Relaxed structures: AlB3N4

In AlB3N4 at 3 GPa, every Al atom was replaced by Sc, In or Sb. Each began in the structure of AlB3N4, and the atoms and the lattice relaxed at 3 GPa within its symmetry.

AlB3N4 (Imm2), at 3 GPa, relaxed in rVV10:
{"group": "Imm2", "cell": {"a": 2.643, "b": 12.32, "c": 4.711}, "sites": [["Al", "2b", 0, 0.5, 0.6665], ["B", "2a", 0, 0, 0.67], ["B", "4d", 0, 0.2504, 0.9947], ["N", "2a", 0, 0, 0.3796], ["N", "2b", 0, 0.5, 0.3059], ["N", "4d", 0, 0.2523, 0.661]]}

ScB3N4 (Imm2), at 3 GPa, relaxed in rVV10:
{"group": "Imm2", "cell": {"a": 2.662, "b": 11.181, "c": 5.137}, "sites": [["B", "2a", 0, 0, 0.6769], ["B", "4d", 0, 0.25, 0.998], ["N", "2a", 0, 0, 0.4094], ["N", "2b", 0, 0.5, 0.292], ["N", "4d", 0, 0.2586, 0.6475], ["Sc", "2b", 0, 0.5, 0.664]]}

InB3N4 (Imm2), at 3 GPa, relaxed in rVV10:
{"group": "Imm2", "cell": {"a": 2.686, "b": 12.491, "c": 5.168}, "sites": [["B", "2a", 0, 0, 0.6688], ["B", "4d", 0, 0.2516, 0.0078], ["In", "2b", 0, 0.5, 0.6503], ["N", "2a", 0, 0, 0.4107], ["N", "2b", 0, 0.5, 0.2823], ["N", "4d", 0, 0.2518, 0.6529]]}

SbB3N4 (Imm2), at 3 GPa, relaxed in rVV10:
{"group": "Imm2", "cell": {"a": 2.64, "b": 12.195, "c": 6.194}, "sites": [["B", "2a", 0, 0, 0.5714], ["B", "4d", 0, 0.2636, 0.174], ["N", "2a", 0, 0, 0.3412], ["N", "2b", 0, 0.5, 0.1802], ["N", "4d", 0, 0.2451, 0.6707], ["Sb", "2b", 0, 0.5, 0.5512]]}
